Relaxed structures: AlSb

One point defect at a time was put into AlSb: Al vacancy; Sb vacancy; Cu interstitial. The perfect cell has 32 atoms. Its lattice was held, and the atoms relaxed.

A neutral Al vacancy in AlSb (F-43m), 32-atom cell, spin-polarized, relaxed in PBEsol (VASP):
{"group": "I-43m", "cell": {"a": 12.338}, "sites": [["Al", "6b", 0, 0, 0.5], ["Al", "24g", 0.0023, 0.2456, 0.7544], ["Sb", "8c", 0.1116, 0.1116, 0.8884], ["Sb", "24g", 0.1259, 0.3738, 0.6262]]}

A neutral Sb vacancy in AlSb (F-43m), 32-atom cell, spin-polarized, relaxed in PBEsol (VASP):
{"group": "I-43m", "cell": {"a": 12.338}, "sites": [["Al", "8c", 0.1079, 0.1079, 0.1079], ["Al", "24g", 0.126, 0.373, 0.373], ["Sb", "6b", 0, 0, 0.5], ["Sb", "24g", 0.0011, 0.2449, 0.2449]]}

A neutral Cu interstitial in AlSb (F-43m), 32-atom cell, relaxed in PBEsol (VASP):
{"group": "R3m", "cell": {"a": 17.448, "c": 10.685}, "sites": [["Al", "3a", 0, 0, 0.7582], ["Al", "9b", 0.0835, 0.1671, 0.4253], ["Al", "9b", 0.1652, 0.0826, 0.0904], ["Al", "9b", 0.1671, 0.3341, 0.0909], ["Al", "18c", 0.0002, 0.2506, 0.7574], ["Cu", "3a", 0, 0, 0.0052], ["Sb", "3a", 0, 0, 0.5072], ["Sb", "9b", 0.0839, 0.1679, 0.1754], ["Sb", "9b", 0.1669, 0.3338, 0.8408], ["Sb", "9b", 0.1676, 0.0838, 0.8399], ["Sb", "18c", 0, 0.25, 0.5078]]}
